Relaxed structures: Zn2STe

The amount of Ga in Zn2STe was varied, by putting it in place of one Zn atom (next to 3 S and 1 Te) in cells of 28, 16 and 8 atoms. In each cell the atoms and the lattice relaxed.

Zn2STe (R3m), relaxed in PBEsol (Quantum ESPRESSO):
{"group": "R3m", "cell": {"a": 4.044, "c": 19.85}, "sites": [["S", "3a", 0, 0, 0.1257], ["Te", "3a", 0, 0, 0.6235], ["Zn", "3a", 0, 0, 0.0096], ["Zn", "3a", 0, 0, 0.4912]]}

Zn2STe (R3m), relaxed in SCAN (VASP):
{"group": "R3m", "cell": {"a": 4.059, "c": 19.875}, "sites": [["S", "3a", 0, 0, 0.1256], ["Te", "3a", 0, 0, 0.624], ["Zn", "3a", 0, 0, 0.0088], ["Zn", "3a", 0, 0, 0.4916]]}

Zn2STe (R3m), relaxed in RPBE (SIESTA):
{"group": "R3m", "cell": {"a": 4.165, "c": 20.395}, "sites": [["S", "3a", 0, 0, 0.1256], ["Te", "3a", 0, 0, 0.6237], ["Zn", "3a", 0, 0, 0.0097], ["Zn", "3a", 0, 0, 0.491]]}

Ga substituting for Zn (next to 3 S and 1 Te) in Zn2STe (R3m), 7.14% Ga, spin-polarized, relaxed in PBEsol (Quantum ESPRESSO):
{"group": "R3", "cell": {"a": 10.791, "c": 19.78}, "sites": [["Ga", "3a", 0, 0, 0.9431], ["S", "3a", 0, 0, 0.3026], ["S", "9b", 0.0517, 0.7966, 0.9691], ["S", "9b", 0.1402, 0.43, 0.3029], ["Te", "3a", 0, 0, 0.8048], ["Te", "9b", 0.0486, 0.8111, 0.4718], ["Te", "9b", 0.1444, 0.4303, 0.8035], ["Zn", "3a", 0, 0, 0.4191], ["Zn", "9b", 0.0412, 0.8091, 0.6044], ["Zn", "9b", 0.0488, 0.8074, 0.0855], ["Zn", "9b", 0.1414, 0.4275, 0.4197], ["Zn", "9b", 0.1438, 0.4338, 0.9365]]}

Ga substituting for Zn (next to 3 S and 1 Te) in Zn2STe (R3m), 7.14% Ga, spin-polarized, relaxed in RPBE (SIESTA):
{"group": "R3", "cell": {"a": 11.121, "c": 20.378}, "sites": [["Ga", "3a", 0, 0, 0.3679], ["S", "3a", 0, 0, 0.7316], ["S", "9b", 0.0523, 0.7943, 0.3986], ["S", "9b", 0.1402, 0.4293, 0.7316], ["Te", "3a", 0, 0, 0.2291], ["Te", "9b", 0.0481, 0.8109, 0.9008], ["Te", "9b", 0.1443, 0.4305, 0.2322], ["Zn", "3a", 0, 0, 0.8477], ["Zn", "9b", 0.041, 0.8088, 0.0336], ["Zn", "9b", 0.0484, 0.8072, 0.5141], ["Zn", "9b", 0.1395, 0.4248, 0.848], ["Zn", "9b", 0.1445, 0.4341, 0.3656]]}

Ga substituting for Zn (next to 3 S and 1 Te) in Zn2STe (R3m), 12.5% Ga, relaxed in PBEsol (Quantum ESPRESSO):
{"group": "R3m", "cell": {"a": 8.204, "c": 19.7}, "sites": [["Ga", "3a", 0, 0, 0.4808], ["S", "3a", 0, 0, 0.1288], ["S", "9b", 0.1755, 0.3511, 0.4589], ["Te", "3a", 0, 0, 0.6196], ["Te", "9b", 0.0006, 0.5003, 0.6263], ["Zn", "3a", 0, 0, 0.0116], ["Zn", "9b", 0.0013, 0.5006, 0.4928], ["Zn", "9b", 0.1689, 0.3377, 0.3417]]}

Ga substituting for Zn (next to 3 S and 1 Te) in Zn2STe (R3m), 12.5% Ga, relaxed in RPBE (SIESTA):
{"group": "R3m", "cell": {"a": 8.465, "c": 20.319}, "sites": [["Ga", "3a", 0, 0, 0.0154], ["S", "3a", 0, 0, 0.3719], ["S", "9b", 0.0207, 0.5103, 0.3751], ["Te", "3a", 0, 0, 0.877], ["Te", "9b", 0.1673, 0.3346, 0.2076], ["Zn", "3a", 0, 0, 0.4884], ["Zn", "9b", 0.0013, 0.5006, 0.4916], ["Zn", "9b", 0.1674, 0.3348, 0.3414]]}

Ga substituting for Zn (next to 3 S and 1 Te) in Zn2STe (R3m), 25% Ga, relaxed in PBEsol (Quantum ESPRESSO):
8
Lattice="4.1624 0 0 -2.0812 -3.6048 0 -2.0812 1.2016 -12.9659" pbc="T T T"
Te 0 0 -12.155
Ga 0 0 -9.426
S -2.081 -1.202 -8.974
Zn -2.081 -1.202 -6.649
Te 0 -2.403 -5.7
Zn 0 -2.403 -3.065
S 0 0 -2.483
Zn 0 0 -0.17

Ga substituting for Zn (next to 3 S and 1 Te) in Zn2STe (R3m), 25% Ga, relaxed in SCAN (VASP):
8
Lattice="4.1832 0 0 -2.0916 -3.6227 0 -2.0916 1.2076 -13.0081" pbc="T T T"
Te 0 0 -12.205
Ga 0 0 -9.464
S -2.092 -1.208 -8.993
Zn -2.092 -1.208 -6.66
Te 0 -2.415 -5.725
Zn 0 -2.415 -3.098
S 0 0 -2.482
Zn 0 0 -0.155

Ga substituting for Zn (next to 3 S and 1 Te) in Zn2STe (R3m), 25% Ga, relaxed in RPBE (SIESTA):
8
Lattice="4.2983 0 0 -2.1491 -3.7224 0 -2.1491 1.2408 -13.4735" pbc="T T T"
Te 0 0 -12.68
Ga 0 0 -9.837
S -2.149 -1.241 -9.276
Zn -2.149 -1.241 -6.891
Te 0 -2.482 -5.893
Zn 0 -2.482 -3.183
S 0 0 -2.571
Zn 0 0 -0.195
